Relaxed structures: Nb2TiVS8

Biaxial strain was applied to Nb2TiVS8 in the (001) plane. Positive strain is tensile. Indices refer to the conventional cell of the ordered crystal (Cm). The atoms and the rest of the lattice relaxed, so that the only stress is the imposed one.

Nb2TiVS8 (Cm), spin-polarized, relaxed in PBEsol:
{"group": "Cm", "cell": {"a": 14.302, "b": 4.798, "c": 7.63, "beta": 108.59}, "sites": [["Nb", "2a", 0.2214, 0.5, 0.2914], ["Nb", "2a", 0.3909, 0, 0.3283], ["S", "2a", 0.0616, 0.5, 0.3466], ["S", "2a", 0.1111, 0, 0.6708], ["S", "2a", 0.1643, 0.5, 0.9865], ["S", "2a", 0.2167, 0, 0.3418], ["S", "2a", 0.2729, 0.5, 0.6572], ["S", "2a", 0.3349, 0, 0.0045], ["S", "2a", 0.3986, 0.5, 0.3414], ["S", "2a", 0.4448, 0, 0.6732], ["Ti", "2a", 0.2813, 0, 0.6943], ["V", "2a", 0.1014, 0.5, 0.6639]]}

Nb2TiVS8 (Cm), +1% biaxial strain in the (001) plane, spin-polarized, relaxed in PBEsol:
{"group": "Cm", "cell": {"a": 14.444, "b": 4.847, "c": 7.594, "beta": 108.83}, "sites": [["Nb", "2a", 0.1086, 0.5, 0.6712], ["Nb", "2a", 0.2785, 0, 0.7054], ["S", "2a", 0.0545, 0.5, 0.3241], ["S", "2a", 0.1028, 0, 0.6566], ["S", "2a", 0.1655, 0.5, 0.9956], ["S", "2a", 0.2285, 0, 0.3402], ["S", "2a", 0.2823, 0.5, 0.6609], ["S", "2a", 0.3351, 0, 0.013], ["S", "2a", 0.3867, 0.5, 0.3309], ["S", "2a", 0.4393, 0, 0.6561], ["Ti", "2a", 0.2183, 0.5, 0.309], ["V", "2a", 0.3999, 0, 0.337]]}

Nb2TiVS8 (Cm), +2% biaxial strain in the (001) plane, spin-polarized, relaxed in PBEsol:
{"group": "Cm", "cell": {"a": 14.584, "b": 4.895, "c": 7.567, "beta": 109.03}, "sites": [["Nb", "2a", 0.1082, 0.5, 0.6712], ["Nb", "2a", 0.2783, 0, 0.7028], ["S", "2a", 0.0543, 0.5, 0.3225], ["S", "2a", 0.1043, 0, 0.6556], ["S", "2a", 0.1655, 0.5, 0.9956], ["S", "2a", 0.2302, 0, 0.3382], ["S", "2a", 0.2812, 0.5, 0.6631], ["S", "2a", 0.3351, 0, 0.0123], ["S", "2a", 0.3845, 0.5, 0.3314], ["S", "2a", 0.4401, 0, 0.6579], ["Ti", "2a", 0.2178, 0.5, 0.312], ["V", "2a", 0.4008, 0, 0.3375]]}

Nb2TiVS8 (Cm), +3% biaxial strain in the (001) plane, spin-polarized, relaxed in PBEsol:
{"group": "Cm", "cell": {"a": 14.73, "b": 4.943, "c": 7.545, "beta": 109.13}, "sites": [["Nb", "2a", 0.1077, 0.5, 0.671], ["Nb", "2a", 0.278, 0, 0.7009], ["S", "2a", 0.0545, 0.5, 0.3219], ["S", "2a", 0.1059, 0, 0.6557], ["S", "2a", 0.1648, 0.5, 0.9956], ["S", "2a", 0.232, 0, 0.3372], ["S", "2a", 0.2798, 0.5, 0.6643], ["S", "2a", 0.3353, 0, 0.0117], ["S", "2a", 0.3822, 0.5, 0.3309], ["S", "2a", 0.4406, 0, 0.6588], ["Ti", "2a", 0.2176, 0.5, 0.314], ["V", "2a", 0.4017, 0, 0.3379]]}

Nb2TiVS8 (Cm), +3% biaxial strain in the (001) plane, other dimensions held, spin-polarized, relaxed in PBEsol:
{"group": "Cm", "cell": {"a": 14.73, "b": 4.943, "c": 7.652, "beta": 109.12}, "sites": [["Nb", "2a", 0.108, 0.5, 0.6739], ["Nb", "2a", 0.279, 0, 0.7043], ["S", "2a", 0.0558, 0.5, 0.3293], ["S", "2a", 0.1069, 0, 0.6594], ["S", "2a", 0.163, 0.5, 0.9953], ["S", "2a", 0.2321, 0, 0.3411], ["S", "2a", 0.2788, 0.5, 0.6597], ["S", "2a", 0.3373, 0, 0.0103], ["S", "2a", 0.3813, 0.5, 0.3275], ["S", "2a", 0.4397, 0, 0.6535], ["Ti", "2a", 0.2177, 0.5, 0.3101], ["V", "2a", 0.4004, 0, 0.3357]]}
